Relaxed structures: NbN

In NbN, every Nb atom was replaced by Cr, Zr or Hf. Each began in the structure of NbN, and the atoms and the lattice relaxed within its symmetry.

NbN (Fm-3m), unstable to distortion according to a learned potential, relaxed in PBE (VASP):
{"group": "Fm-3m", "cell": {"a": 4.453}, "sites": [["N", "4a", 0, 0, 0], ["Nb", "4b", 0, 0, 0.5]]}

HfN (Fm-3m), held on the lattice of NbN, relaxed in PBEsol (GPAW):
{"group": "Fm-3m", "cell": {"a": 4.371}, "sites": [["Hf", "4b", 0, 0, 0.5], ["N", "4a", 0, 0, 0]]}

HfN (Fm-3m), held on the lattice of NbN, relaxed in PBE (VASP):
{"group": "Fm-3m", "cell": {"a": 4.453}, "sites": [["Hf", "4b", 0, 0, 0.5], ["N", "4a", 0, 0, 0]]}
